Relaxed structures: Ga3P3H2

In a sheet of Ga3P3H2, every P atom was replaced by N or As. Each began in the structure of Ga3P3H2, and the atoms and the in-plane lattice relaxed within its symmetry.

A sheet of Ga3P3H2, relaxed in PBEsol (VASP):
8
Lattice="3.8412 0 0 -1.9206 3.3265 0 0 0 23.0862" pbc="T T F"
H 1.921 1.109 6.505
P 1.921 1.109 7.935
Ga 0 0 8.749
Ga 0 0 11.197
P 1.921 1.109 12.061
Ga 1.921 1.109 14.371
P 0 0 15.168
H 0 0 16.595

A sheet of Ga3N3H2, relaxed in PBEsol (VASP):
8
Lattice="3.1707 0 0 -1.5854 2.7459 0 0 0 21.7012" pbc="T T F"
H 1.585 0.915 6.479
N 1.585 0.915 7.509
Ga 0 0 8.253
Ga 0 0 10.701
N 1.585 0.915 11.492
Ga 1.585 0.915 13.357
N 0 0 14.073
H 0 0 15.102

A sheet of Ga3As3H2, relaxed in PBEsol (VASP):
8
Lattice="4.0093 0 0 -2.0047 3.4722 0 0 0 23.598" pbc="T T F"
H 2.005 1.157 6.584
As 2.005 1.157 8.114
Ga 0 0 8.948
Ga 0 0 11.399
As 2.005 1.157 12.288
Ga 2.005 1.157 14.701
As 0 0 15.513
H 0 0 17.042

A sheet of Ga3As3H2, held on the lattice of Ga3P3H2, relaxed in PBEsol (VASP):
8
Lattice="3.8412 0 0 -1.9206 3.3266 0 0 0 23.0862" pbc="T T F"
H 1.921 1.109 6.244
As 1.921 1.109 7.772
Ga 0 0 8.677
Ga 0 0 11.114
As 1.921 1.109 12.072
Ga 1.921 1.109 14.468
As 0 0 15.354
H 0 0 16.88
